Relaxed structures: YRuBi

Films of YRuBi with (110) faces were cut to different thicknesses. Each has the bulk's composition, and bare surfaces. The in-plane lattice was held at the bulk's, and all atoms relaxed.

The (110) surface of YRuBi (F-43m), 4.7 Å film, relaxed in PBE (GPAW):
6
Lattice="6.6581 0 0 0 4.708 0 0 0 15.3546" pbc="T T F"
Bi 3.253 2.354 6.467
Y 6.637 2.354 6.536
Ru 1.762 0 6.823
Ru 5.091 2.354 8.532
Y 3.308 0 8.818
Bi 6.582 0 8.888

The (110) surface of YRuBi (F-43m), 7.1 Å film, relaxed in PBE (GPAW):
9
Lattice="6.6581 0 0 0 4.708 0 0 0 17.7091" pbc="T T F"
Bi 3.238 2.354 6.507
Ru 1.737 0 6.626
Y 6.651 2.354 6.591
Bi 0.031 0 8.855
Y 3.285 0 8.855
Ru 5.059 2.354 8.855
Ru 1.737 0 11.083
Y 6.651 2.354 11.119
Bi 3.238 2.354 11.202

The (110) surface of YRuBi (F-43m), 9.4 Å film, relaxed in PBE (GPAW):
12
Lattice="6.6581 0 0 0 4.708 0 0 0 20.0637" pbc="T T F"
Bi 3.243 2.354 6.543
Y 0.057 2.354 6.611
Ru 1.721 0 6.654
Ru 5.002 2.354 8.681
Bi 0.01 0 8.885
Y 3.284 0 8.867
Bi 3.339 2.354 11.179
Y 6.613 2.354 11.196
Ru 1.673 0 11.383
Ru 5.051 2.354 13.41
Y 3.386 0 13.453
Bi 6.572 0 13.521

The (110) surface of YRuBi (F-43m), 11.8 Å film, relaxed in PBE (GPAW):
15
Lattice="6.6581 0 0 0 4.708 0 0 0 22.4182" pbc="T T F"
Bi 3.248 2.354 6.525
Ru 1.739 0 6.642
Y 0.05 2.354 6.572
Ru 5.019 2.354 8.698
Bi 0.02 0 8.868
Y 3.311 0 8.874
Ru 1.657 0 11.209
Bi 3.275 2.354 11.209
Y 6.578 2.354 11.209
Bi 0.02 0 13.55
Y 3.311 0 13.544
Ru 5.019 2.354 13.72
Ru 1.739 0 15.776
Y 0.05 2.354 15.846
Bi 3.248 2.354 15.893
